Relaxed structures: InVC2

The amount of P in InVC2 was varied, by putting it in place of one C atom (next to 1 In and 3 V) in cells of 28, 16 and 8 atoms. In each cell the atoms and the lattice relaxed.

P substituting for C (next to 1 In and 3 V) in InVC2 (R3m), 7.14% P, spin-polarized, relaxed in PBEsol (VASP):
{"group": "R3", "cell": {"a": 9.137, "c": 16.409}, "sites": [["C", "3a", 0, 0, 0.3858], ["C", "9b", 0.0401, 0.2286, 0.5275], ["C", "9b", 0.049, 0.2481, 0.0573], ["C", "9b", 0.1404, 0.713, 0.3884], ["C", "9b", 0.1425, 0.7061, 0.8598], ["In", "3a", 0, 0, 0.0222], ["In", "9b", 0.0461, 0.236, 0.6663], ["In", "9b", 0.144, 0.7147, 0.9977], ["P", "3a", 0, 0, 0.8657], ["V", "3a", 0, 0, 0.4962], ["V", "9b", 0.0437, 0.2387, 0.1663], ["V", "9b", 0.1165, 0.7223, 0.4966]]}

P substituting for C (next to 1 In and 3 V) in InVC2 (R3m), 25% P, spin-polarized, relaxed in PBEsol (VASP):
8
Lattice="1.7628 3.0532 0 -1.7628 3.0532 0 1.7628 -1.0177 11.5058" pbc="T T T"
P 1.763 3.053 2.192
V 0 2.035 3.282
C 0 2.035 5.086
In 1.763 1.018 5.904
C 1.763 1.018 8.177
V 1.763 3.053 8.554
C 1.763 3.053 10.368
In 0 2.035 11.091
